Relaxed structures: Be4Se3O

A uniaxial stress strained Be4Se3O along [110]. Positive strain is tensile. Indices refer to the conventional cell of the ordered crystal (P-43m). The atoms and the rest of the lattice relaxed, so that the only stress is the imposed one.

Be4Se3O (P-43m), relaxed in N12 (VASP):
{"group": "P-43m", "cell": {"a": 4.768}, "sites": [["Be", "4e", 0.288, 0.288, 0.712], ["O", "1b", 0.5, 0.5, 0.5], ["Se", "3d", 0, 0, 0.5]]}

Be4Se3O (P-43m), relaxed in LDA (our DFT code):
{"group": "P-43m", "cell": {"a": 4.761}, "sites": [["Be", "4e", 0.288, 0.288, 0.712], ["O", "1b", 0.5, 0.5, 0.5], ["Se", "3d", 0, 0, 0.5]]}

Be4Se3O (P-43m), -2% uniaxial strain along [110], relaxed in r2SCAN (our DFT code):
{"group": "Cmm2", "cell": {"a": 6.699, "b": 6.84, "c": 4.869}, "sites": [["Be", "4d", 0.213, 0.5, 0.0358], ["Be", "4e", 0, 0.2874, 0.4626], ["O", "2b", 0, 0.5, 0.249], ["Se", "2a", 0, 0, 0.2523], ["Se", "4c", 0.25, 0.25, 0.7509]]}

Be4Se3O (P-43m), -2% uniaxial strain along [110], relaxed in PBEsol (VASP):
{"group": "Cmm2", "cell": {"a": 6.67, "b": 6.809, "c": 4.85}, "sites": [["Be", "4d", 0.2124, 0.5, 0.0362], ["Be", "4e", 0, 0.2884, 0.4616], ["O", "2b", 0, 0.5, 0.2494], ["Se", "2a", 0, 0, 0.2528], ["Se", "4c", 0.25, 0.25, 0.7511]]}

Be4Se3O (P-43m), -2% uniaxial strain along [110], relaxed in N12 (VASP):
{"group": "Cmm2", "cell": {"a": 6.608, "b": 6.744, "c": 4.805}, "sites": [["Be", "4d", 0.2119, 0.5, 0.0365], ["Be", "4e", 0, 0.2888, 0.4611], ["O", "2b", 0, 0.5, 0.2496], ["Se", "2a", 0, 0, 0.2527], ["Se", "4c", 0.25, 0.25, 0.7512]]}

Be4Se3O (P-43m), -2% uniaxial strain along [110], relaxed in LDA (our DFT code):
{"group": "Cmm2", "cell": {"a": 6.598, "b": 6.736, "c": 4.798}, "sites": [["Be", "4d", 0.212, 0.5, 0.0366], ["Be", "4e", 0, 0.2887, 0.4612], ["O", "2b", 0, 0.5, 0.2495], ["Se", "2a", 0, 0, 0.2528], ["Se", "4c", 0.25, 0.25, 0.7511]]}

Be4Se3O (P-43m), -1% uniaxial strain along [110], relaxed in r2SCAN (our DFT code):
{"group": "Cmm2", "cell": {"a": 6.768, "b": 6.838, "c": 4.852}, "sites": [["Be", "4d", 0.213, 0.5, 0.0364], ["Be", "4e", 0, 0.2871, 0.4629], ["O", "2b", 0, 0.5, 0.2494], ["Se", "2a", 0, 0, 0.2511], ["Se", "4c", 0.25, 0.25, 0.7504]]}

Be4Se3O (P-43m), -1% uniaxial strain along [110], relaxed in PBEsol (VASP):
{"group": "Cmm2", "cell": {"a": 6.738, "b": 6.808, "c": 4.832}, "sites": [["Be", "4d", 0.2124, 0.5, 0.037], ["Be", "4e", 0, 0.288, 0.462], ["O", "2b", 0, 0.5, 0.2497], ["Se", "2a", 0, 0, 0.2514], ["Se", "4c", 0.25, 0.25, 0.7505]]}

Be4Se3O (P-43m), -1% uniaxial strain along [110], relaxed in N12 (VASP):
{"group": "Cmm2", "cell": {"a": 6.676, "b": 6.743, "c": 4.787}, "sites": [["Be", "4d", 0.2119, 0.5, 0.0373], ["Be", "4e", 0, 0.2884, 0.4616], ["O", "2b", 0, 0.5, 0.2498], ["Se", "2a", 0, 0, 0.2513], ["Se", "4c", 0.25, 0.25, 0.7506]]}

Be4Se3O (P-43m), -1% uniaxial strain along [110], relaxed in LDA (our DFT code):
{"group": "Cmm2", "cell": {"a": 6.666, "b": 6.734, "c": 4.78}, "sites": [["Be", "4d", 0.212, 0.5, 0.0373], ["Be", "4e", 0, 0.2884, 0.4616], ["O", "2b", 0, 0.5, 0.2497], ["Se", "2a", 0, 0, 0.2514], ["Se", "4c", 0.25, 0.25, 0.7505]]}

Be4Se3O (P-43m), +1% uniaxial strain along [110], relaxed in r2SCAN (our DFT code):
{"group": "Cmm2", "cell": {"a": 6.834, "b": 6.904, "c": 4.816}, "sites": [["Be", "4d", 0.2133, 0, 0.5367], ["Be", "4e", 0, 0.2133, 0.9627], ["O", "2a", 0, 0, 0.7493], ["Se", "2b", 0, 0.5, 0.7511], ["Se", "4c", 0.25, 0.25, 0.2504]]}

Be4Se3O (P-43m), +1% uniaxial strain along [110], relaxed in PBEsol (VASP):
{"group": "Cmm2", "cell": {"a": 6.804, "b": 6.874, "c": 4.793}, "sites": [["Be", "4d", 0.2127, 0, 0.5373], ["Be", "4e", 0, 0.2124, 0.9617], ["O", "2a", 0, 0, 0.7496], ["Se", "2b", 0, 0.5, 0.7513], ["Se", "4c", 0.25, 0.25, 0.2505]]}

Be4Se3O (P-43m), +1% uniaxial strain along [110], relaxed in N12 (VASP):
{"group": "Cmm2", "cell": {"a": 6.743, "b": 6.81, "c": 4.749}, "sites": [["Be", "4d", 0.2123, 0, 0.5376], ["Be", "4e", 0, 0.2121, 0.9613], ["O", "2a", 0, 0, 0.7497], ["Se", "2b", 0, 0.5, 0.7513], ["Se", "4c", 0.25, 0.25, 0.2506]]}

Be4Se3O (P-43m), +1% uniaxial strain along [110], relaxed in LDA (our DFT code):
{"group": "Cmm2", "cell": {"a": 6.731, "b": 6.8, "c": 4.742}, "sites": [["Be", "4d", 0.2123, 0, 0.5377], ["Be", "4e", 0, 0.212, 0.9613], ["O", "2a", 0, 0, 0.7496], ["Se", "2b", 0, 0.5, 0.7513], ["Se", "4c", 0.25, 0.25, 0.2505]]}

Be4Se3O (P-43m), +2% uniaxial strain along [110], relaxed in r2SCAN (our DFT code):
{"group": "Cmm2", "cell": {"a": 6.832, "b": 6.973, "c": 4.798}, "sites": [["Be", "4d", 0.2133, 0, 0.5366], ["Be", "4e", 0, 0.2136, 0.9623], ["O", "2a", 0, 0, 0.7485], ["Se", "2b", 0, 0.5, 0.7521], ["Se", "4c", 0.25, 0.25, 0.2508]]}

Be4Se3O (P-43m), +2% uniaxial strain along [110], relaxed in PBEsol (VASP):
{"group": "Cmm2", "cell": {"a": 6.803, "b": 6.942, "c": 4.773}, "sites": [["Be", "4d", 0.213, 0, 0.537], ["Be", "4e", 0, 0.2124, 0.961], ["O", "2a", 0, 0, 0.7491], ["Se", "2b", 0, 0.5, 0.7526], ["Se", "4c", 0.25, 0.25, 0.251]]}

Be4Se3O (P-43m), +2% uniaxial strain along [110], relaxed in N12 (VASP):
{"group": "Cmm2", "cell": {"a": 6.743, "b": 6.878, "c": 4.73}, "sites": [["Be", "4d", 0.2126, 0, 0.5373], ["Be", "4e", 0, 0.2122, 0.9606], ["O", "2a", 0, 0, 0.7493], ["Se", "2b", 0, 0.5, 0.7525], ["Se", "4c", 0.25, 0.25, 0.2512]]}

Be4Se3O (P-43m), +2% uniaxial strain along [110], relaxed in LDA (our DFT code):
{"group": "Cmm2", "cell": {"a": 6.73, "b": 6.868, "c": 4.722}, "sites": [["Be", "4d", 0.2126, 0, 0.5374], ["Be", "4e", 0, 0.2121, 0.9607], ["O", "2a", 0, 0, 0.7492], ["Se", "2b", 0, 0.5, 0.7526], ["Se", "4c", 0.25, 0.25, 0.251]]}

Be4Se3O (P-43m), +2% uniaxial strain along [110], other dimensions held, relaxed in r2SCAN (our DFT code):
{"group": "Cmm2", "cell": {"a": 6.836, "b": 6.973, "c": 4.834}, "sites": [["Be", "4d", 0.2133, 0, 0.5364], ["Be", "4e", 0, 0.2138, 0.9627], ["O", "2a", 0, 0, 0.7484], ["Se", "2b", 0, 0.5, 0.7518], ["Se", "4c", 0.25, 0.25, 0.2507]]}

Be4Se3O (P-43m), +2% uniaxial strain along [110], other dimensions held, relaxed in PBEsol (VASP):
{"group": "Cmm2", "cell": {"a": 6.806, "b": 6.942, "c": 4.812}, "sites": [["Be", "4d", 0.2129, 0, 0.5368], ["Be", "4e", 0, 0.2125, 0.9615], ["O", "2a", 0, 0, 0.7491], ["Se", "2b", 0, 0.5, 0.7524], ["Se", "4c", 0.25, 0.25, 0.251]]}

Be4Se3O (P-43m), +2% uniaxial strain along [110], other dimensions held, relaxed in N12 (VASP):
{"group": "Cmm2", "cell": {"a": 6.743, "b": 6.878, "c": 4.768}, "sites": [["Be", "4d", 0.2125, 0, 0.537], ["Be", "4e", 0, 0.2123, 0.961], ["O", "2a", 0, 0, 0.7492], ["Se", "2b", 0, 0.5, 0.7524], ["Se", "4c", 0.25, 0.25, 0.2511]]}

Be4Se3O (P-43m), +2% uniaxial strain along [110], other dimensions held, relaxed in LDA (our DFT code):
{"group": "Cmm2", "cell": {"a": 6.733, "b": 6.868, "c": 4.761}, "sites": [["Be", "4d", 0.2125, 0, 0.5372], ["Be", "4e", 0, 0.2121, 0.9611], ["O", "2a", 0, 0, 0.7492], ["Se", "2b", 0, 0.5, 0.7524], ["Se", "4c", 0.25, 0.25, 0.251]]}
